Trigonal Ca3Sb2S4Te2 from first principles

The starting structure is a calculated one, made by putting other elements into a structure from the Materials Project or the Crystallography Open Database and relaxing it with the learned potential PET-OMat.

How was it computed?
Our DFT code relaxed the cell in r2SCAN+D3(BJ), with our DFT code's soft PAW datasets, plane waves to 500 eV, Gaussian smearing of 0.02 eV. A copy was also relaxed with the hybrid HSE06+D3(BJ) (our DFT code) and rVV10 (our DFT code).

Computing times, on virtual CPUs of a shared AMD EPYC server
Method | k-points | One run
r2SCAN+D3(BJ) (our DFT code) | 7×7×7 | 2.1 min on 1 CPU
rVV10 (our DFT code) | 7×7×7 | 78 s on 1 CPU
SCAN+rVV10 (VASP) | 7×7×7 | not given
TPSS (VASP) | 7×7×7 | not given
B1WC (VASP) | 4×4×4 | not given
HSE06+D3(BJ) (our DFT code) | 4×4×4 | 73 s on 2 CPUs
One run is the wall time to compute the 11-atom cell from scratch, at fixed geometry with those k-points, plus any analysis of its bands, orbitals and charges, which differs between methods. Semilocal runs correct the energies, forces and stresses of HSE06+D3(BJ) (our DFT code) for a coarse k-mesh, and a single run's time leaves them out.

Spin-orbit coupling is left out of the properties listed below, though the crystal holds Sb and Te. The formation energy's elemental references include the S8 molecule. HSE06+D3(BJ) (our DFT code): In tests on layered crystals, this functional made a layer's own lattice about 1% too small, and put the layers about 3% too close. The HSE06+D3(BJ) k-mesh is coarse, which can put its gap about 0.05 eV off.

What does the calculation predict?
Band gap (eV): r2SCAN+D3(BJ) gives 1.32, HSE06+D3(BJ) gives 1.40, rVV10 gives 1.00
Formation energy (eV/atom): r2SCAN+D3(BJ) gives −1.469, HSE06+D3(BJ) gives −1.466, rVV10 gives −1.363
Volume per atom (Å³): r2SCAN+D3(BJ) gives 26.12, HSE06+D3(BJ) gives 24.79, rVV10 gives 26.94
Bulk modulus (GPa): HSE06+D3(BJ) gives 52, rVV10 gives 43

In r2SCAN+D3(BJ) the gap is direct; the valence edge is mainly Te p and S p.

What is known of its stability?
At 0 K, r2SCAN+D3(BJ) finds no imaginary vibration at the zone centre.

Where are the atoms?
The crystal is trigonal (R-3m). Its primitive cell in fractional coordinates:
a, b, c = 4.076, 4.076, 20.106 Å; α, β, γ = 90°, 95.82°, 120°
S 0.1606 0.0803 0.2409
S 0.8394 0.9197 0.7591
S 0.7205 0.3603 0.0808
S 0.2795 0.6397 0.9192
Ca 0 0 0
Ca 0.559 0.2795 0.8385
Ca 0.441 0.7205 0.1615
Sb 0.8866 0.4433 0.3298
Sb 0.1134 0.5567 0.6702
Te 0.3879 0.1939 0.5818
Te 0.6121 0.8061 0.4182